Relaxed structures: Fe7Ga3

In Fe7Ga3, one Ga atom in 9 (next to 12 Fe) was replaced by Zn, Cd or Sn. All runs used one cell of 30 atoms, in which the atoms and the lattice relaxed.

Fe7Ga3 (P-1), spin-polarized, relaxed in PBEsol:
{"group": "P-1", "cell": {"a": 3.636, "b": 5.099, "c": 6.755, "alpha": 102.57, "beta": 105.61, "gamma": 90.02}, "sites": [["Fe", "1a", 0, 0, 0], ["Fe", "2i", 0.1986, 0.6097, 0.3972], ["Fe", "2i", 0.4004, 0.6859, 0.8008], ["Fe", "2i", 0.4007, 0.1828, 0.8012], ["Ga", "1c", 0, 0.5, 0], ["Ga", "2i", 0.197, 0.121, 0.3942]]}

Fe7Ga3 (P-1), spin-polarized, relaxed in r2SCAN (doubtful: it relaxed to a cell whose proportions differ from the given one's by over 8%):
{"group": "P-1", "cell": {"a": 3.467, "b": 5.33, "c": 7.04, "alpha": 78.51, "beta": 75.77, "gamma": 90.0}, "sites": [["Fe", "1a", 0, 0, 0], ["Fe", "2i", 0.1974, 0.6019, 0.605], ["Fe", "2i", 0.3994, 0.1903, 0.2012], ["Fe", "2i", 0.4027, 0.6957, 0.1945], ["Ga", "1c", 0, 0.5, 0], ["Ga", "2i", 0.1976, 0.118, 0.6047]]}

Zn substituting for Ga (next to 12 Fe) in Fe7Ga3 (P-1), 1 in 9, spin-polarized, relaxed in PBEsol:
{"group": "P-1", "cell": {"a": 6.263, "b": 6.756, "c": 8.899, "alpha": 110.66, "beta": 90.73, "gamma": 91.66}, "sites": [["Fe", "1b", 0, 0, 0.5], ["Fe", "2i", 0.0075, 0.3966, 0.103], ["Fe", "2i", 0.0097, 0.1996, 0.8052], ["Fe", "2i", 0.0118, 0.1984, 0.3051], ["Fe", "2i", 0.3212, 0.8008, 0.3609], ["Fe", "2i", 0.3228, 0.8002, 0.862], ["Fe", "2i", 0.3263, 0.6028, 0.5636], ["Fe", "2i", 0.3329, 0.9998, 0.1662], ["Fe", "2i", 0.341, 0.3969, 0.7696], ["Fe", "2i", 0.3431, 0.1997, 0.4716], ["Fe", "2i", 0.3444, 0.1987, 0.9724], ["Ga", "2i", 0.0154, 0.3943, 0.6061], ["Ga", "2i", 0.318, 0.606, 0.0602], ["Ga", "2i", 0.3333, 0.9999, 0.667], ["Ga", "2i", 0.3482, 0.3937, 0.2724], ["Zn", "1a", 0, 0, 0]]}

Zn substituting for Ga (next to 12 Fe) in Fe7Ga3 (P-1), 1 in 9, spin-polarized, relaxed in r2SCAN (doubtful: it relaxed to a cell whose proportions differ from the given one's by over 8%):
{"group": "P-1", "cell": {"a": 6.351, "b": 7.091, "c": 8.69, "alpha": 71.71, "beta": 84.64, "gamma": 87.8}, "sites": [["Fe", "1d", 0.5, 0, 0], ["Fe", "2i", 0.1615, 0.2012, 0.5301], ["Fe", "2i", 0.1632, 0.1944, 0.033], ["Fe", "2i", 0.165, 0.3947, 0.7343], ["Fe", "2i", 0.1672, 0, 0.3336], ["Fe", "2i", 0.1676, 0.605, 0.9329], ["Fe", "2i", 0.1706, 0.8056, 0.6336], ["Fe", "2i", 0.1727, 0.7987, 0.1365], ["Fe", "2i", 0.4942, 0.2011, 0.197], ["Fe", "2i", 0.4965, 0.1944, 0.6994], ["Fe", "2i", 0.4988, 0.3945, 0.4006], ["Ga", "2i", 0.1544, 0.3947, 0.2287], ["Ga", "2i", 0.167, 0, 0.8328], ["Ga", "2i", 0.1794, 0.6052, 0.4387], ["Ga", "2i", 0.4873, 0.3952, 0.895], ["Zn", "1f", 0.5, 0, 0.5]]}

Cd substituting for Ga (next to 12 Fe) in Fe7Ga3 (P-1), 1 in 9, spin-polarized, relaxed in PBEsol:
{"group": "P-1", "cell": {"a": 6.299, "b": 6.798, "c": 8.96, "alpha": 110.9, "beta": 90.85, "gamma": 91.92}, "sites": [["Cd", "1a", 0, 0, 0], ["Fe", "1b", 0, 0, 0.5], ["Fe", "2i", 0.0063, 0.4068, 0.1063], ["Fe", "2i", 0.0111, 0.201, 0.3116], ["Fe", "2i", 0.0113, 0.2027, 0.8013], ["Fe", "2i", 0.3199, 0.7992, 0.3618], ["Fe", "2i", 0.3283, 0.7957, 0.8584], ["Fe", "2i", 0.3287, 0.6021, 0.5628], ["Fe", "2i", 0.3389, 0.9992, 0.1706], ["Fe", "2i", 0.3436, 0.1989, 0.4719], ["Fe", "2i", 0.3463, 0.3971, 0.7691], ["Fe", "2i", 0.3502, 0.2028, 0.9717], ["Ga", "2i", 0.0187, 0.3953, 0.6058], ["Ga", "2i", 0.3157, 0.607, 0.0597], ["Ga", "2i", 0.332, 0.9999, 0.6662], ["Ga", "2i", 0.344, 0.3922, 0.2723]]}

Cd substituting for Ga (next to 12 Fe) in Fe7Ga3 (P-1), 1 in 9, spin-polarized, relaxed in r2SCAN (doubtful: it relaxed to a cell whose proportions differ from the given one's by over 8%):
{"group": "P-1", "cell": {"a": 6.39, "b": 7.137, "c": 8.756, "alpha": 71.38, "beta": 84.8, "gamma": 87.47}, "sites": [["Cd", "1f", 0.5, 0, 0.5], ["Fe", "1d", 0.5, 0, 0], ["Fe", "2i", 0.1531, 0.2055, 0.531], ["Fe", "2i", 0.1597, 0.397, 0.7357], ["Fe", "2i", 0.1604, 0.8018, 0.6373], ["Fe", "2i", 0.1635, 0.1939, 0.0323], ["Fe", "2i", 0.164, 0.6047, 0.9338], ["Fe", "2i", 0.1674, 0.9983, 0.3297], ["Fe", "2i", 0.175, 0.7975, 0.1352], ["Fe", "2i", 0.4921, 0.2006, 0.7045], ["Fe", "2i", 0.4982, 0.2034, 0.1897], ["Fe", "2i", 0.4995, 0.6007, 0.6018], ["Ga", "2i", 0.1607, 0.3936, 0.2278], ["Ga", "2i", 0.166, 0.001, 0.8323], ["Ga", "2i", 0.1828, 0.6052, 0.4388], ["Ga", "2i", 0.4842, 0.3979, 0.8956]]}

Sn substituting for Ga (next to 12 Fe) in Fe7Ga3 (P-1), 1 in 9, spin-polarized, relaxed in PBEsol:
{"group": "P-1", "cell": {"a": 6.298, "b": 6.8, "c": 8.931, "alpha": 110.16, "beta": 90.37, "gamma": 91.21}, "sites": [["Fe", "1b", 0, 0, 0.5], ["Fe", "2i", 0.0049, 0.4072, 0.1058], ["Fe", "2i", 0.0103, 0.2019, 0.3117], ["Fe", "2i", 0.0104, 0.2026, 0.7999], ["Fe", "2i", 0.3212, 0.8001, 0.3624], ["Fe", "2i", 0.3289, 0.6025, 0.5635], ["Fe", "2i", 0.3309, 0.7965, 0.8587], ["Fe", "2i", 0.3388, 0.9995, 0.171], ["Fe", "2i", 0.3431, 0.1981, 0.4712], ["Fe", "2i", 0.3447, 0.3974, 0.7684], ["Fe", "2i", 0.3501, 0.2033, 0.9715], ["Ga", "2i", 0.0176, 0.395, 0.6053], ["Ga", "2i", 0.3167, 0.6067, 0.0605], ["Ga", "2i", 0.3321, 0.0002, 0.6659], ["Ga", "2i", 0.3441, 0.3936, 0.2732], ["Sn", "1a", 0, 0, 0]]}

Sn substituting for Ga (next to 12 Fe) in Fe7Ga3 (P-1), 1 in 9, spin-polarized, relaxed in r2SCAN (doubtful: the cells may differ in a second way, such as a distortion that only some of them made, so their differences needn't come from the stated change):
{"group": "P-1", "cell": {"a": 6.41, "b": 6.918, "c": 9.053, "alpha": 70.08, "beta": 89.69, "gamma": 88.83}, "sites": [["Fe", "1d", 0.5, 0, 0], ["Fe", "2i", 0.1529, 0.2051, 0.5303], ["Fe", "2i", 0.1559, 0.3985, 0.7327], ["Fe", "2i", 0.1608, 0.1941, 0.0315], ["Fe", "2i", 0.1622, 0.9992, 0.3292], ["Fe", "2i", 0.1653, 0.8014, 0.6384], ["Fe", "2i", 0.1691, 0.6023, 0.9362], ["Fe", "2i", 0.1764, 0.7975, 0.1368], ["Fe", "2i", 0.492, 0.1992, 0.7029], ["Fe", "2i", 0.494, 0.2023, 0.1894], ["Fe", "2i", 0.496, 0.4077, 0.3937], ["Ga", "2i", 0.1571, 0.3939, 0.2271], ["Ga", "2i", 0.1667, 0.0006, 0.8343], ["Ga", "2i", 0.1827, 0.6055, 0.4397], ["Ga", "2i", 0.4832, 0.3965, 0.8953], ["Sn", "1f", 0.5, 0, 0.5]]}
